Relaxed structures from a DFT study of O on C's site in SiC (F-43m)

They can include metastable forms, forms that only their symmetry keeps from distorting, and reference structures, such as a clean host or a free molecule. Many lattices were held, and may come from another functional.

A supercell with the defect (31 C, 1 O and 32 Si atoms, charge +1, net moment 1 μB), relaxed in r2SCAN:
64
Lattice="0 8.7081 0 -8.7081 0 0 0 0 8.7081" pbc="T T T"
O -7.62 1.088 1.089
C -3.266 1.089 1.089
C -5.451 3.258 1.097
C -1.081 3.258 1.081
C -7.62 5.443 1.089
C -3.266 5.443 1.089
C -5.451 7.628 1.081
C -1.08 7.628 1.097
Si -4.349 2.179 2.179
Si -6.529 4.359 2.179
Si -2.178 4.355 2.185
Si -4.353 6.53 2.185
Si -0.002 6.526 2.179
Si -2.182 8.706 2.179
Si -0.074 2.25 2.251
Si -6.458 8.635 2.251
C -5.451 1.097 3.258
C -1.081 1.08 3.258
C -7.612 3.257 3.258
C -3.267 3.264 3.265
C -5.444 5.441 3.265
C -1.087 5.444 3.265
C -7.628 7.628 3.258
C -3.264 7.621 3.265
Si -6.529 2.179 4.36
Si -2.178 2.185 4.355
Si -4.355 4.353 4.353
Si -0.008 4.355 4.355
Si -6.523 6.53 4.355
Si -2.176 6.532 4.353
Si -4.353 8.7 4.355
Si -0.002 8.706 4.36
C -7.62 1.089 5.443
C -3.266 1.089 5.443
C -5.444 3.264 5.442
C -1.087 3.264 5.444
C -7.62 5.443 5.443
C -3.266 5.443 5.443
C -5.444 7.621 5.444
C -1.087 7.621 5.442
Si -4.353 2.185 6.53
Si -0.002 2.179 6.526
Si -6.523 4.355 6.53
Si -2.176 4.353 6.532
Si -4.355 6.532 6.532
Si -0.008 6.53 6.531
Si -6.529 8.706 6.526
Si -2.178 8.7 6.531
C -5.451 1.08 7.628
C -1.08 1.097 7.628
C -7.628 3.258 7.628
C -3.264 3.264 7.621
C -5.444 5.444 7.621
C -1.087 5.441 7.621
C -7.612 7.628 7.628
C -3.267 7.621 7.621
Si -6.457 2.251 8.635
Si -0.073 8.635 8.635
Si -2.182 2.179 8.706
Si -4.353 4.355 8.7
Si -0.002 4.359 8.706
Si -6.529 6.526 8.706
Si -2.178 6.53 8.7
Si -4.349 8.706 8.706

A supercell with the defect (107 C, 1 O and 108 Si atoms, charge +1, net moment 1 μB), relaxed in r2SCAN:
216
Lattice="0 13.0622 0 -13.0622 0 0 0 0 13.0622" pbc="T T T"
Si -4.356 4.354 -0.001
Si -2.177 6.533 -0.001
Si -8.708 8.706 -0.001
Si -6.529 10.886 -0.001
O -11.974 1.088 1.089
C -7.62 1.088 1.089
C -3.265 1.088 1.089
C -9.806 3.256 1.097
C -5.443 3.265 1.089
C -1.079 3.256 1.081
C -11.974 5.442 1.089
C -7.623 5.439 1.09
C -3.263 5.439 1.087
C -9.797 7.62 1.089
C -5.443 7.62 1.089
C -1.088 7.62 1.089
C -11.974 9.797 1.089
C -7.623 9.8 1.087
C -3.263 9.8 1.09
C -9.806 11.983 1.081
C -5.443 11.974 1.089
C -1.079 11.983 1.097
Si -6.526 -0.001 2.178
Si -2.188 -0.001 2.178
Si -8.697 2.178 2.178
Si -4.359 2.179 2.178
Si -10.884 4.365 2.178
Si -6.529 4.354 2.177
Si -2.182 4.359 2.185
Si -8.708 6.533 2.177
Si -4.355 6.532 2.178
Si -0.001 6.536 2.178
Si -10.884 8.704 2.178
Si -6.53 8.707 2.178
Si -2.177 8.706 2.177
Si -8.703 10.88 2.185
Si -4.356 10.886 2.177
Si -0.001 10.874 2.178
Si -0.073 2.25 2.25
Si -10.812 12.989 2.25
C -9.806 1.096 3.256
C -5.443 1.088 3.265
C -1.079 1.08 3.256
C -11.966 3.256 3.256
C -7.621 3.264 3.264
C -3.266 3.264 3.264
C -9.798 5.441 3.264
C -5.443 5.442 3.265
C -1.087 5.442 3.264
C -11.974 7.62 3.265
C -7.62 7.619 3.265
C -3.265 7.62 3.265
C -9.798 9.797 3.264
C -5.442 9.797 3.265
C -1.087 9.798 3.264
C -11.982 11.983 3.256
C -7.62 11.975 3.264
C -3.264 11.975 3.264
Si -4.356 0 4.354
Si -0.001 -0.001 4.365
Si -10.884 2.178 4.365
Si -6.529 2.178 4.354
Si -2.182 2.186 4.359
Si -8.709 4.354 4.353
Si -4.357 4.355 4.355
Si -0.008 4.359 4.359
Si -10.885 6.533 4.354
Si -6.53 6.532 4.354
Si -2.178 6.534 4.355
Si -8.707 8.705 4.355
Si -4.355 8.708 4.354
Si 0 8.706 4.354
Si -10.877 10.88 4.359
Si -6.528 10.884 4.355
Si -2.176 10.886 4.353
Si -8.703 13.054 4.359
C -11.974 1.088 5.442
C -7.623 1.09 5.44
C -3.263 1.087 5.44
C -9.798 3.264 5.441
C -5.443 3.265 5.442
C -1.087 3.264 5.443
C -11.973 5.439 5.44
C -7.621 5.441 5.441
C -3.265 5.442 5.442
C -9.797 7.619 5.442
C -5.443 7.62 5.442
C -1.088 7.62 5.442
C -11.975 9.8 5.44
C -7.62 9.797 5.442
C -3.264 9.798 5.441
C -9.798 11.975 5.443
C -5.442 11.974 5.442
C -1.087 11.975 5.441
Si -10.884 -0.001 6.536
Si -2.177 0 6.533
Si -8.708 2.178 6.533
Si -4.355 2.179 6.532
Si -0.001 2.179 6.536
Si -10.885 4.354 6.533
Si -6.53 4.355 6.532
Si -2.178 4.355 6.534
Si -8.708 6.532 6.532
Si -4.355 6.532 6.532
Si -0.001 6.532 6.532
Si -10.884 8.707 6.532
Si -6.53 8.707 6.532
Si -2.177 8.708 6.532
Si -8.707 10.884 6.534
Si -4.355 10.885 6.532
Si 0 10.886 6.533
Si -6.53 13.061 6.532
C -9.797 1.088 7.62
C -5.443 1.088 7.62
C -1.088 1.088 7.62
C -11.974 3.265 7.62
C -7.62 3.265 7.619
C -3.265 3.265 7.62
C -9.797 5.442 7.619
C -5.443 5.442 7.62
C -1.088 5.442 7.62
C -11.974 7.62 7.62
C -7.62 7.62 7.62
C -3.265 7.62 7.62
C -9.797 9.797 7.62
C -5.443 9.797 7.62
C -1.088 9.797 7.619
C -11.974 11.974 7.62
C -7.62 11.974 7.62
C -3.265 11.974 7.619
Si -8.708 0 8.706
Si -0.001 -0.001 8.703
Si -10.884 2.179 8.703
Si -6.53 2.179 8.707
Si -2.177 2.178 8.706
Si -8.707 4.355 8.705
Si -4.355 4.355 8.707
Si 0 4.354 8.706
Si -10.884 6.532 8.707
Si -6.53 6.532 8.707
Si -2.177 6.532 8.707
Si -8.708 8.708 8.707
Si -4.355 8.707 8.707
Si -0.001 8.707 8.707
Si -10.885 10.886 8.706
Si -6.53 10.885 8.707
Si -2.178 10.884 8.705
Si -4.355 13.061 8.707
C -11.974 1.088 9.797
C -7.623 1.087 9.8
C -3.263 1.09 9.8
C -9.798 3.264 9.797
C -5.442 3.265 9.797
C -1.087 3.264 9.798
C -11.975 5.439 9.8
C -7.62 5.442 9.797
C -3.264 5.441 9.798
C -9.797 7.62 9.797
C -5.443 7.62 9.797
C -1.088 7.619 9.797
C -11.973 9.8 9.8
C -7.621 9.798 9.798
C -3.265 9.797 9.797
C -9.798 11.975 9.798
C -5.443 11.974 9.797
C -1.087 11.975 9.797
Si -10.884 -0.001 10.874
Si -6.529 0 10.885
Si -8.703 2.186 10.88
Si -4.356 2.178 10.885
Si -0.001 2.178 10.874
Si -10.877 4.359 10.88
Si -6.528 4.355 10.884
Si -2.176 4.354 10.886
Si -8.707 6.534 10.884
Si -4.355 6.532 10.885
Si 0 6.533 10.885
Si -10.885 8.706 10.885
Si -6.53 8.708 10.885
Si -2.178 8.705 10.884
Si -8.709 10.886 10.886
Si -4.357 10.884 10.884
Si -0.008 10.88 10.88
Si -2.182 13.054 10.88
C -9.806 1.08 11.983
C -5.443 1.088 11.974
C -1.079 1.096 11.983
C -11.982 3.256 11.983
C -7.62 3.264 11.975
C -3.264 3.264 11.975
C -9.798 5.442 11.975
C -5.442 5.442 11.974
C -1.087 5.441 11.975
C -11.974 7.62 11.974
C -7.62 7.62 11.974
C -3.265 7.619 11.974
C -9.798 9.798 11.975
C -5.443 9.797 11.974
C -1.087 9.797 11.975
C -11.966 11.983 11.983
C -7.621 11.975 11.975
C -3.266 11.975 11.975
Si -10.812 2.25 12.989
Si -0.073 12.989 12.989
Si -8.697 -0.001 13.061
Si -4.359 -0.001 13.061
Si -6.526 2.179 13.061
Si -2.188 2.178 13.061
Si -8.703 4.359 13.054
Si -0.001 4.365 13.061
Si -10.884 6.536 13.061
Si -6.53 6.532 13.061
Si -4.355 8.707 13.061
Si -0.001 8.704 13.061
Si -10.884 10.874 13.061
Si -2.182 10.88 13.054

A supercell with the defect (31 C, 1 O and 32 Si atoms, charge +1, net moment 1 μB), relaxed in HSE06 with r2SCAN's correction to the forces for the k-mesh:
64
Lattice="0 8.6873 0 -8.6873 0 0 0 0 8.6873" pbc="T T T"
O -7.603 1.084 1.092
C -3.259 1.085 1.087
C -5.439 3.249 1.095
C -1.078 3.248 1.078
C -7.602 5.429 1.087
C -3.259 5.429 1.087
C -5.44 7.609 1.078
C -1.078 7.609 1.095
Si -4.337 2.175 2.173
Si -0.069 2.243 2.242
Si -2.171 4.345 2.179
Si -6.512 4.35 2.173
Si -4.343 6.516 2.179
Si -0.002 6.511 2.173
Si -6.445 8.618 2.242
Si -2.177 8.686 2.173
C -5.439 1.094 3.25
C -1.078 1.077 3.25
C -7.594 3.248 3.25
C -3.259 3.256 3.257
C -5.432 5.428 3.257
C -1.086 5.429 3.257
C -7.611 7.609 3.25
C -3.258 7.602 3.257
Si -6.512 2.175 4.349
Si -2.171 2.181 4.343
Si -4.344 4.344 4.342
Si -0.007 4.345 4.343
Si -6.507 6.516 4.343
Si -2.17 6.517 4.342
Si -4.342 8.68 4.343
Si -0.002 8.686 4.348
C -7.602 1.085 5.431
C -3.259 1.085 5.43
C -5.432 3.256 5.43
C -1.086 3.255 5.431
C -7.602 5.429 5.43
C -3.259 5.429 5.43
C -5.432 7.602 5.431
C -1.086 7.602 5.43
Si -4.342 2.181 6.514
Si -0.002 2.175 6.509
Si -6.507 4.345 6.514
Si -2.17 4.344 6.515
Si -4.344 6.517 6.515
Si -0.007 6.516 6.514
Si -6.512 8.686 6.509
Si -2.171 8.68 6.514
C -5.439 1.076 7.611
C -1.078 1.093 7.611
C -7.611 3.248 7.611
C -3.258 3.256 7.604
C -5.432 5.43 7.604
C -1.086 5.428 7.604
C -7.594 7.609 7.611
C -3.259 7.602 7.604
Si -6.442 2.246 8.614
Si -0.07 8.617 8.616
Si -2.177 2.175 8.684
Si -4.342 4.345 8.678
Si -0.002 4.35 8.684
Si -6.512 6.511 8.684
Si -2.171 6.516 8.678
Si -4.337 8.686 8.684

A supercell with the defect (31 C, 1 O and 32 Si atoms, charge +1, net moment 1 μB), relaxed in PBEsol with r2SCAN's correction to the forces for the k-mesh:
64
Lattice="0 8.7165 0 -8.7165 0 0 0 0 8.7165" pbc="T T T"
O -7.631 1.085 1.094
C -3.27 1.089 1.091
C -5.456 3.261 1.1
C -1.082 3.26 1.081
C -7.628 5.447 1.091
C -3.269 5.447 1.091
C -5.457 7.634 1.081
C -1.083 7.633 1.1
Si -4.351 2.182 2.181
Si -0.07 2.25 2.249
Si -6.534 4.366 2.181
Si -2.179 4.359 2.186
Si -4.357 6.538 2.186
Si -0.002 6.532 2.181
Si -6.467 8.646 2.249
Si -2.185 8.715 2.181
C -5.457 1.098 3.262
C -1.083 1.079 3.262
C -7.619 3.26 3.262
C -3.27 3.267 3.268
C -5.45 5.446 3.268
C -1.09 5.447 3.269
C -7.637 7.633 3.262
C -3.269 7.627 3.269
Si -6.534 2.182 4.364
Si -2.178 2.188 4.358
Si -4.358 4.358 4.356
Si -0.007 4.359 4.358
Si -6.528 6.538 4.358
Si -2.178 6.539 4.357
Si -4.357 8.709 4.358
Si -0.002 8.715 4.364
C -7.628 1.089 5.449
C -3.269 1.089 5.449
C -5.45 3.267 5.448
C -1.089 3.267 5.449
C -7.628 5.447 5.449
C -3.27 5.447 5.449
C -5.45 7.627 5.449
C -1.09 7.627 5.448
Si -4.357 2.189 6.536
Si -0.002 2.182 6.53
Si -6.528 4.36 6.536
Si -2.177 4.358 6.537
Si -4.358 6.539 6.537
Si -0.007 6.538 6.536
Si -6.534 8.715 6.53
Si -2.179 8.709 6.536
C -5.456 1.079 7.635
C -1.082 1.098 7.636
C -7.637 3.261 7.635
C -3.269 3.267 7.629
C -5.45 5.448 7.629
C -1.089 5.446 7.629
C -7.619 7.634 7.636
C -3.27 7.627 7.629
Si -6.461 2.255 8.64
Si -0.07 8.646 8.646
Si -2.184 2.182 8.713
Si -4.357 4.36 8.707
Si -0.002 4.366 8.713
Si -6.534 6.532 8.713
Si -2.178 6.538 8.707
Si -4.351 8.715 8.713
